Relaxed structures: W3O8

Biaxial strain was applied to W3O8 in the (001) plane. Positive strain is tensile. The atoms and the rest of the lattice relaxed, so that the only stress is the imposed one.

W3O8 (Cmmm), unstable to distortion according to a learned potential, relaxed in PBE (GPAW):
{"group": "Cmmm", "cell": {"a": 6.544, "b": 10.289, "c": 3.812}, "sites": [["O", "2b", 0, 0.5, 0], ["O", "2d", 0, 0, 0.5], ["O", "4j", 0, 0.309, 0.5], ["O", "8p", 0.1897, 0.146, 0], ["W", "2a", 0, 0, 0], ["W", "4i", 0, 0.3152, 0]]}

W3O8 (Cmmm), -1.5% biaxial strain in the (001) plane, relaxed in PBE (GPAW):
{"group": "Cmmm", "cell": {"a": 6.445, "b": 10.134, "c": 3.818}, "sites": [["O", "2b", 0, 0.5, 0], ["O", "2d", 0, 0, 0.5], ["O", "4j", 0, 0.308, 0.5], ["O", "8p", 0.191, 0.1458, 0], ["W", "2a", 0, 0, 0], ["W", "4i", 0, 0.3142, 0]]}

W3O8 (Cmmm), -0.75% biaxial strain in the (001) plane, relaxed in PBE (GPAW):
{"group": "Cmmm", "cell": {"a": 6.494, "b": 10.211, "c": 3.815}, "sites": [["O", "2a", 0, 0, 0], ["O", "2c", 0, 0.5, 0.5], ["O", "4j", 0, 0.1915, 0.5], ["O", "8p", 0.1903, 0.3541, 0], ["W", "2b", 0, 0.5, 0], ["W", "4i", 0, 0.1853, 0]]}

W3O8 (Cmmm), +0.75% biaxial strain in the (001) plane, relaxed in PBE (GPAW):
{"group": "Cmmm", "cell": {"a": 6.592, "b": 10.366, "c": 3.81}, "sites": [["O", "2b", 0, 0.5, 0], ["O", "2d", 0, 0, 0.5], ["O", "4j", 0, 0.3095, 0.5], ["O", "8p", 0.189, 0.1461, 0], ["W", "2a", 0, 0, 0], ["W", "4i", 0, 0.3156, 0]]}

W3O8 (Cmmm), +1.5% biaxial strain in the (001) plane, relaxed in PBE (GPAW):
{"group": "Cmmm", "cell": {"a": 6.641, "b": 10.443, "c": 3.807}, "sites": [["O", "2b", 0, 0.5, 0], ["O", "2d", 0, 0, 0.5], ["O", "4j", 0, 0.31, 0.5], ["O", "8p", 0.1883, 0.1462, 0], ["W", "2a", 0, 0, 0], ["W", "4i", 0, 0.3161, 0]]}

W3O8 (Cmmm), +1.5% biaxial strain in the (001) plane, other dimensions held, relaxed in PBE (GPAW):
{"group": "Cmmm", "cell": {"a": 6.641, "b": 10.443, "c": 3.813}, "sites": [["O", "2b", 0, 0.5, 0], ["O", "2d", 0, 0, 0.5], ["O", "4j", 0, 0.3101, 0.5], ["O", "8p", 0.1882, 0.1462, 0], ["W", "2a", 0, 0, 0], ["W", "4i", 0, 0.3161, 0]]}
